Relaxed structures: AuAsO4

In AuAsO4, every O atom was replaced by S or Se. Each began in the structure of AuAsO4, and the atoms and the lattice relaxed within its symmetry.

AuAsO4 (C2/c), relaxed in HSE06 (VASP):
{"group": "C2/c", "cell": {"a": 7.994, "b": 6.175, "c": 7.822, "beta": 96.95}, "sites": [["As", "4e", 0, 0.0613, 0.25], ["Au", "4c", 0.25, 0.25, 0], ["O", "8f", 0.024, 0.2183, 0.0755], ["O", "8f", 0.1816, 0.0832, 0.7879]]}

AuAsO4 (C2/c), relaxed in PBEsol (VASP):
{"group": "C2/c", "cell": {"a": 8.027, "b": 6.202, "c": 7.647, "beta": 97.06}, "sites": [["As", "4e", 0, 0.0613, 0.25], ["Au", "4c", 0.25, 0.25, 0], ["O", "8f", 0.0201, 0.2207, 0.0677], ["O", "8f", 0.1875, 0.0778, 0.7839]]}

AuAsS4 (C2/c), relaxed in PBEsol (VASP):
{"group": "C2/c", "cell": {"a": 8.975, "b": 7.33, "c": 8.69, "beta": 99.63}, "sites": [["As", "4e", 0, 0.0801, 0.25], ["Au", "4c", 0.25, 0.25, 0], ["S", "8f", 0.0021, 0.2517, 0.4595], ["S", "8f", 0.2274, 0.0468, 0.7906]]}

AuAsS4 (C2/c), relaxed in r2SCAN (VASP):
{"group": "C2/c", "cell": {"a": 9.094, "b": 7.427, "c": 8.824, "beta": 99.03}, "sites": [["As", "4e", 0, 0.0784, 0.25], ["Au", "4c", 0.25, 0.25, 0], ["S", "8f", 0.0008, 0.2462, 0.0452], ["S", "8f", 0.2198, 0.052, 0.7887]]}

AuAsSe4 (C2/c), unstable to distortion according to a learned potential, relaxed in PBEsol (VASP):
{"group": "C2/c", "cell": {"a": 8.905, "b": 7.929, "c": 9.183, "beta": 102.08}, "sites": [["As", "4e", 0, 0.0759, 0.25], ["Au", "4c", 0.25, 0.25, 0], ["Se", "8f", 0.0173, 0.26, 0.4601], ["Se", "8f", 0.2424, 0.4551, 0.1976]]}

AuAsSe4 (C2/c), unstable to distortion according to a learned potential, relaxed in r2SCAN (VASP):
{"group": "C2/c", "cell": {"a": 9.38, "b": 7.874, "c": 9.275, "beta": 100.21}, "sites": [["As", "4e", 0, 0.0797, 0.25], ["Au", "4c", 0.25, 0.25, 0], ["Se", "8f", 0.0048, 0.2549, 0.4579], ["Se", "8f", 0.2353, 0.0449, 0.7967]]}
